Crystal record: Be2Cd2Se3Te (Pmm2)

This crystal was built from Mg2Cd2Se3Te (Pmm2; itself made from CdSe by substitution) by replacing Mg by Be.

We optimised the atoms and lattice with plane-wave PBE in VASP, keeping the symmetry. We then ran GLLB-SC (GPAW) on the result.

Computing times, on virtual CPUs of a shared server
Method | k-points | One run
PBE (VASP) | 6×3×4 | not given
GLLB-SC (GPAW) | 6×3×4 | 69 s on 2 CPUs
One run is the wall time to compute the 8-atom cell from scratch, at fixed geometry with those k-points, plus any analysis of its bands, orbitals and charges, which differs between methods.

Spin-orbit coupling is left out of the properties listed below, though the crystal holds Te.

{"space_group": "Pmm2 (No. 25)", "abc_angstrom": [4.008, 8.114, 6.001], "angles": [90, 90, 90], "sites": [["Be", "2h", 0.5, 0.2346, 0.4921], ["Se", "1c", 0.5, 0, 0.6984], ["Se", "2g", 0, 0.2398, 0.2962], ["Cd", "1a", 0, 0, 0.9911], ["Cd", "1b", 0, 0.5, 0.0295], ["Te", "1d", 0.5, 0.5, 0.7044]]}

Be has 3 Se at 2.27 to 2.32 and 1 Te at 2.50 Å.

At 0 K, PBE finds no imaginary vibration at the zone centre.

Property | Method and value
Band gap (eV) | PBE gives 0.83, GLLB-SC gives 1.62
Formation energy (eV/atom) | PBE gives −0.545
Volume per atom (Å³) | PBE gives 24.40
Bulk modulus (GPa) | PBE gives 54
Harmonic-mean electron mass (m_e) | PBE gives 0.133, GLLB-SC gives 0.162
Shear modulus (GPa) | PBE gives 25
Debye temperature from elasticity (K) | PBE gives 252
Highest TO phonon at Γ (cm⁻¹) | PBE gives 471

In PBE the gap is nearly direct; the valence edge is mainly Te p; the conduction edge is mainly Se s and Cd s.